Relaxed structures: Ta2O5

A uniaxial stress strained Ta2O5 along [010]. Positive strain is tensile. The atoms and the rest of the lattice relaxed, so that the only stress is the imposed one.

Ta2O5 (Cmmm), +0.8% uniaxial strain along [010], relaxed in PBEsol (GPAW):
{"group": "Cmmm", "cell": {"a": 3.831, "b": 13.117, "c": 3.868}, "sites": [["O", "2a", 0, 0, 0], ["O", "4i", 0, 0.3141, 0], ["O", "4j", 0, 0.1488, 0.5], ["Ta", "4i", 0, 0.1456, 0]]}

Ta2O5 (Cmmm), +1.6% uniaxial strain along [010], relaxed in PBEsol (GPAW):
{"group": "Cmmm", "cell": {"a": 3.814, "b": 13.221, "c": 3.868}, "sites": [["O", "2a", 0, 0, 0], ["O", "4i", 0, 0.3134, 0], ["O", "4j", 0, 0.1479, 0.5], ["Ta", "4i", 0, 0.1449, 0]]}

Ta2O5 (Cmmm), +2.4% uniaxial strain along [010], relaxed in PBEsol (GPAW):
{"group": "Cmmm", "cell": {"a": 3.797, "b": 13.325, "c": 3.868}, "sites": [["O", "2a", 0, 0, 0], ["O", "4i", 0, 0.3128, 0], ["O", "4j", 0, 0.147, 0.5], ["Ta", "4i", 0, 0.1442, 0]]}

Ta2O5 (Cmmm), +2.4% uniaxial strain along [010], other dimensions held, relaxed in PBEsol (GPAW):
{"group": "Cmmm", "cell": {"a": 3.849, "b": 13.325, "c": 3.868}, "sites": [["O", "2a", 0, 0, 0], ["O", "4i", 0, 0.3136, 0], ["O", "4j", 0, 0.148, 0.5], ["Ta", "4i", 0, 0.1449, 0]]}
